Relaxed structures: SnGe2SiO8

In SnGe2SiO8, a fraction x of the Ge atoms was replaced by Hf. Every composition used one cell of 12 atoms with 2 of these sites, and the atoms and the lattice relaxed.

SnGe2SiO8 (P2), relaxed in PBE (VASP):
{"group": "P2", "cell": {"a": 4.416, "b": 5.439, "c": 4.894, "beta": 90.67}, "sites": [["Ge", "1a", 0, 0.8475, 0], ["Ge", "1b", 0, 0.1653, 0.5], ["O", "2e", 0.2065, 0.8978, 0.679], ["O", "2e", 0.251, 0.1216, 0.1683], ["O", "2e", 0.266, 0.6007, 0.1458], ["O", "2e", 0.2703, 0.3733, 0.6907], ["Si", "1c", 0.5, 0.3374, 0], ["Sn", "1d", 0.5, 0.6628, 0.5]]}

SnHfGeSiO8 (P2), relaxed in PBE (VASP):
{"group": "P2", "cell": {"a": 4.537, "b": 5.526, "c": 5.035, "beta": 90.8}, "sites": [["Ge", "1b", 0, 0.8278, 0.5], ["Hf", "1a", 0, 0.1645, 0], ["O", "2e", 0.2163, 0.094, 0.346], ["O", "2e", 0.2562, 0.6214, 0.3093], ["O", "2e", 0.2567, 0.8701, 0.8362], ["O", "2e", 0.2886, 0.4125, 0.8491], ["Si", "1c", 0.5, 0.665, 0], ["Sn", "1d", 0.5, 0.3468, 0.5]]}
